Relaxed structures: CuCNS

In CuCNS, every Cu atom was replaced by Li, Ag or Au. Each began in the structure of CuCNS, and the atoms and the lattice relaxed within its symmetry.

CuCNS (R3m), relaxed in rev-vdW-DF2 (CP2K):
{"group": "R3m", "cell": {"a": 3.801, "c": 16.477}, "sites": [["C", "3a", 0, 0, 0.8128], ["Cu", "3a", 0, 0, 0.9994], ["N", "3a", 0, 0, 0.8842], ["S", "3a", 0, 0, 0.7113]]}

LiCNS (R3m), relaxed in PBEsol (our DFT code) (doubtful: two programs disagree under PBEsol):
{"group": "R3m", "cell": {"a": 4.172, "c": 16.208}, "sites": [["C", "3a", 0, 0, 0.1882], ["Li", "3a", 0, 0, 0.9978], ["N", "3a", 0, 0, 0.116], ["S", "3a", 0, 0, 0.2903]]}

LiCNS (R3m), relaxed in LDA (Quantum ESPRESSO):
{"group": "R3m", "cell": {"a": 4.033, "c": 15.996}, "sites": [["C", "3a", 0, 0, 0.1883], ["Li", "3a", 0, 0, 0.9979], ["N", "3a", 0, 0, 0.1152], ["S", "3a", 0, 0, 0.291]]}

LiCNS (R3m), relaxed in rev-vdW-DF2 (CP2K):
{"group": "R3m", "cell": {"a": 4.125, "c": 16.364}, "sites": [["C", "3a", 0, 0, 0.188], ["Li", "3a", 0, 0, 0.9984], ["N", "3a", 0, 0, 0.1162], ["S", "3a", 0, 0, 0.2896]]}

AgCNS (R3m), relaxed in r2SCAN (our DFT code):
{"group": "R3m", "cell": {"a": 4.25, "c": 17.424}, "sites": [["Ag", "3a", 0, 0, 0.9964], ["C", "3a", 0, 0, 0.1892], ["N", "3a", 0, 0, 0.1224], ["S", "3a", 0, 0, 0.2842]]}

AgCNS (R3m), relaxed in LDA (Quantum ESPRESSO):
{"group": "R3m", "cell": {"a": 4.057, "c": 17.167}, "sites": [["Ag", "3a", 0, 0, 0.9987], ["C", "3a", 0, 0, 0.1886], ["N", "3a", 0, 0, 0.1205], ["S", "3a", 0, 0, 0.2845]]}

AgCNS (R3m), relaxed in rev-vdW-DF2 (CP2K):
{"group": "R3m", "cell": {"a": 4.227, "c": 17.509}, "sites": [["Ag", "3a", 0, 0, 0.997], ["C", "3a", 0, 0, 0.1891], ["N", "3a", 0, 0, 0.122], ["S", "3a", 0, 0, 0.2843]]}

AuCNS (R3m), unstable to distortion according to a learned potential, relaxed in LDA (Quantum ESPRESSO):
{"group": "R3m", "cell": {"a": 3.966, "c": 17.342}, "sites": [["Au", "3a", 0, 0, 0.997], ["C", "3a", 0, 0, 0.8127], ["N", "3a", 0, 0, 0.8802], ["S", "3a", 0, 0, 0.7178]]}

AuCNS (R3m), unstable to distortion according to a learned potential, relaxed in rev-vdW-DF2 (CP2K):
{"group": "R3m", "cell": {"a": 4.063, "c": 17.692}, "sites": [["Au", "3a", 0, 0, 0.9967], ["C", "3a", 0, 0, 0.8129], ["N", "3a", 0, 0, 0.8794], ["S", "3a", 0, 0, 0.7187]]}
